Relaxed structures: Mg2Zn3O5

Hydrostatic pressure was applied to Mg2Zn3O5. The atoms and the lattice relaxed at each pressure.

Mg2Zn3O5 (R3m), at 1.5 GPa, relaxed in PBEsol (VASP):
{"group": "R3m", "cell": {"a": 3.221, "c": 39.163}, "sites": [["Mg", "3a", 0, 0, 0.2005], ["Mg", "3a", 0, 0, 0.4006], ["O", "3a", 0, 0, 0.1503], ["O", "3a", 0, 0, 0.3503], ["O", "3a", 0, 0, 0.5495], ["O", "3a", 0, 0, 0.7495], ["O", "3a", 0, 0, 0.9498], ["Zn", "3a", 0, 0, 0], ["Zn", "3a", 0, 0, 0.5997], ["Zn", "3a", 0, 0, 0.7997]]}

Mg2Zn3O5 (R3m), at 3 GPa, relaxed in PBEsol (VASP):
{"group": "R3m", "cell": {"a": 3.21, "c": 39.021}, "sites": [["Mg", "3a", 0, 0, 0.2005], ["Mg", "3a", 0, 0, 0.4006], ["O", "3a", 0, 0, 0.1503], ["O", "3a", 0, 0, 0.3504], ["O", "3a", 0, 0, 0.5494], ["O", "3a", 0, 0, 0.7495], ["O", "3a", 0, 0, 0.9498], ["Zn", "3a", 0, 0, 0], ["Zn", "3a", 0, 0, 0.5997], ["Zn", "3a", 0, 0, 0.7997]]}

Mg2Zn3O5 (R3m), at 4.5 GPa, relaxed in PBEsol (VASP):
{"group": "R3m", "cell": {"a": 3.2, "c": 38.884}, "sites": [["Mg", "3a", 0, 0, 0.2005], ["Mg", "3a", 0, 0, 0.4006], ["O", "3a", 0, 0, 0.1503], ["O", "3a", 0, 0, 0.3504], ["O", "3a", 0, 0, 0.5494], ["O", "3a", 0, 0, 0.7495], ["O", "3a", 0, 0, 0.9498], ["Zn", "3a", 0, 0, 0.0001], ["Zn", "3a", 0, 0, 0.5997], ["Zn", "3a", 0, 0, 0.7997]]}
